Crystal record: Li2MnInF7 (Imma)

The starting structure is that of Ag2NiInF7 (Imma), with Ni replaced by Mn, and Ag replaced by Li.

VASP relaxed the atoms and the lattice in PBE+U, with PBE PAW potentials (Li_sv, F, Mn_pv, In_d), a 520 eV cutoff, Gaussian smearing of 0.05 eV, U = 3.9 eV on Mn d and 4×4×4 k-points along the computed cell's own vectors. r2SCAN was run once at that geometry, with no U, from the same starting spins. The spins are collinear and spin–orbit coupling is left out, so no moment has an orbital part. An atom's moment is the part within a sphere round it, so the atoms' moments needn't add up to the cell's. In a test, such moments on V to Ni lay typically 0.2 to 0.4 μB from measured ordered moments. In a test, a search of spin orders like the one below ended with antiparallel spins for three in four known antiferromagnets, and with parallel ones for seven in eight ferromagnets.

Computing times, on virtual CPUs of a shared Intel Xeon server
Method | k-points | Work | Runs | Total CPU time
PBE+U (VASP) | 4×4×4 | 1 cell of 22 atoms, relaxed | 5 | 2.7 h
r2SCAN (VASP) | 4×4×4 | 1 cell of 22 atoms, fixed geometry | 1 | 77 min
A total includes any relaxation, mostly from another method's geometry, and further runs for band edges, spin states, other properties or references, whose cells and meshes can differ.

A machine-learned potential finds that the relaxed structure, once disturbed, distorts and gains about 68 meV per atom or more. The PBE+U formation energy is against the pure elements, each relaxed by the same method but with no U on Mn. It includes the fitted corrections of Wang et al. (2021) that the Materials Project uses: −0.462 eV for each F and −1.668 eV for each Mn. In a test on known compounds, such values lay typically 0.05 eV per atom from measured enthalpies, and over 0.18 in one case of ten. It doesn't show whether the crystal is stable against other compounds.

Property | Method and value
Net spin moment of the 22-atom cell | PBE+U gives 0.00 μB, r2SCAN gives 0.00 μB
Formation energy | PBE+U gives −2.913 eV/atom
Volume | PBE+U gives 13.88 Å³ per atom

In PBE+U the state given has antiparallel spins that cancel, and a gap at the computed k-points. Its spins started with sizes of 5 μB on Mn. The crystal was first relaxed from a start with parallel spins, and one other pattern of signs was then tried at that geometry. That lay 8 meV per atom of Mn below the first state, so it was relaxed in its turn and is the one given. The first had parallel spins, with a net moment of 10.00 μB for this cell. So small a difference leaves the true order open. The relaxation kept the symmetry of the atoms and their starting spins. Any distortions of under 0.02 Å were then averaged out.

The crystal is orthorhombic (Imma). Its 22-atom cell in extended XYZ format, in Å:
22
Lattice="-3.9375 5.4138 3.5818 3.9375 -5.4138 3.5818 3.9375 5.4138 -3.5818" pbc="T T T"
Li 0 5.414 0
Li 0 0 0
Li 1.969 2.707 1.791
Li -1.969 2.707 1.791
F 3.937 0.737 1.962
F 3.937 4.676 1.962
F 5.548 1.371 -0.145
F 2.327 4.043 -0.145
F 1.611 -1.371 3.437
F 2.327 1.371 -0.145
F 1.611 4.043 3.726
F 2.327 6.785 0.145
F 1.611 1.371 3.726
F -1.611 4.043 3.726
F 3.937 -2.707 2.374
F 0 4.676 1.62
F 0 0.737 1.62
F 0 8.121 1.208
Mn 1.969 2.707 -1.791
Mn 1.969 -2.707 1.791
In 3.937 0 0
In 0 0 3.582

Spin moments in μB, in the same order of atoms:
PBE+U: 0.00 0.00 0.00 0.00 0.00 0.00 −0.02 0.02 −0.02 0.02 0.02 −0.02 0.02 −0.02 0.00 0.00 0.00 0.00 4.66 −4.66 0.00 0.00
r2SCAN: 0.00 0.00 0.00 0.00 0.00 0.00 −0.02 0.02 −0.02 0.02 0.02 −0.02 0.02 −0.02 0.00 0.00 0.00 0.00 4.60 −4.60 0.00 0.00